Computed properties of Ca3Mg4Ag2La3 (Imm2)

This crystal was built from CaMg2La (Fm-3m) by replacing 33.3% of the Mg by Ag in an ordered pattern.

How was it computed?
The DFT code relaxed the cell in PBEsol, with the DFT code's soft PAW datasets, plane waves to 420 eV, Gaussian smearing of 0.1 eV. A copy was also relaxed with the hybrid HISS and the machine-learned potential PET-OMAD-S.

Computing times, on virtual CPUs of a shared AMD EPYC server
Method | k-points | One run
PBEsol | 6×6×6 | 2.3 min on 1 CPU
r2SCAN | 6×6×6 | 2.3 min on 1 CPU
HISS | 6×6×6 | 2.3 min on 16 CPUs
PET-OMAD-S | n/a | under 1 s on 1 CPU
One run is the wall time to compute the 12-atom cell from scratch, at fixed geometry with those k-points, plus any analysis of its bands, orbitals and charges, which differs between methods.

HISS tends to make a metal's bands too wide and its moments too large, so a GGA is often nearer to measurement. HISS is a doubly range-separated hybrid on PBE, with exact exchange only at middle range. The density of states is a broadened average over interpolated bands, and can be 20% or more from the value at the Fermi level itself.

Where are the atoms?
The crystal is orthorhombic (Imm2). Its primitive cell in extended XYZ format, in Å:
12
Lattice="3.8364 0 -3.8364 0 7.6695 0 3.8316 3.8347 7.6681" pbc="T T T"
Mg 2.011 1.905 2.011
Mg 5.655 9.575 5.655
Mg 5.751 5.77 1.915
Mg 5.751 9.579 1.915
Ag 5.741 5.764 5.741
Ag 1.925 5.764 1.925
Ca 0.05 0.041 0.05
Ca 3.833 7.574 3.833
Ca 3.785 3.876 -0.052
La 3.833 3.938 3.833
La 3.778 7.62 -0.059
La 0.057 3.785 0.057

What does the calculation predict?
Formation energy (eV/atom): PBEsol gives −0.134, PET-OMAD-S gives −0.153
Volume per atom (Å³): PBEsol gives 28.20, HISS gives 30.21, PET-OMAD-S gives 28.46
Bulk modulus (GPa): PBEsol gives 37, PET-OMAD-S gives 35
Density of states within 0.4 eV of E_F (states/eV per atom): PBEsol gives 0.86, HISS gives 0.66
Shear modulus (GPa): PBEsol gives 20, PET-OMAD-S gives 17

It has no band gap in PBEsol. It has none in HISS either.

What is known of its stability?
At 0 K, PBEsol finds no imaginary vibration at the zone centre. Its PBEsol energy of mixing from CaMg2La and CaAg2La in the Fm-3m structure is +25 meV/atom.